Relaxed structures: Ba2ZrTiO6

In Ba2ZrTiO6, every Ba atom was replaced by Ca, Sr or Pb. Each began in the structure of Ba2ZrTiO6, and the atoms and the lattice relaxed within its symmetry.

Sr2ZrTiO6 (P4/mmm), held on the lattice of Ba2ZrTiO6, relaxed in PBE (VASP):
{"group": "P4/mmm", "cell": {"a": 4.153, "c": 8.235}, "sites": [["O", "2e", 0, 0.5, 0.5], ["O", "2f", 0, 0.5, 0], ["O", "2g", 0, 0, 0.2376], ["Sr", "2h", 0.5, 0.5, 0.2341], ["Ti", "1a", 0, 0, 0], ["Zr", "1b", 0, 0, 0.5]]}
